Relaxed structures: SrOBr

Hydrostatic pressure was applied to SrOBr. The atoms and the lattice relaxed at each pressure.

SrOBr (C2/m), relaxed in r2SCAN+D3(BJ) (our DFT code):
{"group": "C2/m", "cell": {"a": 6.599, "b": 4.857, "c": 9.159, "beta": 93.97}, "sites": [["Br", "4i", 0.2164, 0, 0.3375], ["O", "4g", 0, 0.3453, 0], ["Sr", "4i", 0.1974, 0, 0.8379]]}

SrOBr (C2/m), at 1.5 GPa, relaxed in r2SCAN+D3(BJ) (our DFT code):
{"group": "C2/m", "cell": {"a": 6.214, "b": 5.158, "c": 8.226, "beta": 91.42}, "sites": [["Br", "4i", 0.2441, 0, 0.3538], ["O", "4g", 0, 0.354, 0], ["Sr", "4i", 0.205, 0, 0.8189]]}

SrOBr (C2/m), at 1.5 GPa, relaxed in rVV10 (our DFT code):
{"group": "C2/m", "cell": {"a": 6.39, "b": 5.049, "c": 8.518, "beta": 92.72}, "sites": [["Br", "4i", 0.2361, 0, 0.3536], ["O", "4g", 0, 0.3474, 0], ["Sr", "4i", 0.1983, 0, 0.8244]]}

SrOBr (C2/m), at 1.5 GPa, relaxed in LDA (SIESTA):
{"group": "C2/m", "cell": {"a": 5.904, "b": 5.193, "c": 7.759, "beta": 91.3}, "sites": [["Br", "4i", 0.2427, 0.5, 0.3654], ["O", "4g", 0, 0.3563, 0], ["Sr", "4i", 0.2098, 0, 0.1921]]}

SrOBr (C2/m), at 3 GPa, relaxed in r2SCAN+D3(BJ) (our DFT code):
{"group": "C2/m", "cell": {"a": 6.058, "b": 5.254, "c": 7.857, "beta": 90.01}, "sites": [["Br", "4i", 0.2486, 0.5, 0.6393], ["O", "4g", 0, 0.3566, 0], ["Sr", "4i", 0.2101, 0, 0.8091]]}

SrOBr (C2/m), at 3 GPa, relaxed in rVV10 (our DFT code):
{"group": "C2/m", "cell": {"a": 6.132, "b": 5.259, "c": 7.94, "beta": 90.35}, "sites": [["Br", "4i", 0.2492, 0.5, 0.6379], ["O", "4g", 0, 0.353, 0], ["Sr", "4i", 0.2071, 0, 0.8101]]}

SrOBr (C2/m), at 3 GPa, relaxed in HSE06+D3 (VASP):
{"group": "C2/m", "cell": {"a": 6.207, "b": 5.098, "c": 8.181, "beta": 91.75}, "sites": [["Br", "4i", 0.2426, 0, 0.3562], ["O", "4g", 0, 0.3542, 0], ["Sr", "4i", 0.2023, 0, 0.8184]]}

SrOBr (C2/m), at 3 GPa, relaxed in LDA (SIESTA):
{"group": "C2/m", "cell": {"a": 5.825, "b": 5.19, "c": 7.655, "beta": 92.03}, "sites": [["Br", "4i", 0.2406, 0.5, 0.3675], ["O", "4g", 0, 0.3564, 0], ["Sr", "4i", 0.2103, 0, 0.1944]]}

SrOBr (C2/m), at 6 GPa, relaxed in r2SCAN+D3(BJ) (our DFT code):
{"group": "C2/m", "cell": {"a": 5.883, "b": 5.244, "c": 7.656, "beta": 91.35}, "sites": [["Br", "4i", 0.2429, 0.5, 0.365], ["O", "4g", 0, 0.3567, 0], ["Sr", "4i", 0.2105, 0, 0.1955]]}

SrOBr (C2/m), at 6 GPa, relaxed in rVV10 (our DFT code):
{"group": "C2/m", "cell": {"a": 5.931, "b": 5.261, "c": 7.741, "beta": 91.31}, "sites": [["Br", "4i", 0.2429, 0.5, 0.3664], ["O", "4g", 0, 0.3536, 0], ["Sr", "4i", 0.2092, 0, 0.1951]]}

SrOBr (C2/m), at 6 GPa, relaxed in LDA (VASP):
{"group": "C2/m", "cell": {"a": 5.74, "b": 5.173, "c": 7.523, "beta": 92.56}, "sites": [["Br", "4i", 0.2393, 0.5, 0.3684], ["O", "4g", 0, 0.3567, 0], ["Sr", "4i", 0.2093, 0, 0.1967]]}

SrOBr (C2/m), at 6 GPa, relaxed in HSE06+D3 (VASP):
{"group": "C2/m", "cell": {"a": 5.914, "b": 5.211, "c": 7.724, "beta": 91.01}, "sites": [["Br", "4i", 0.2447, 0.5, 0.3653], ["O", "4g", 0, 0.3575, 0], ["Sr", "4i", 0.2098, 0, 0.1945]]}
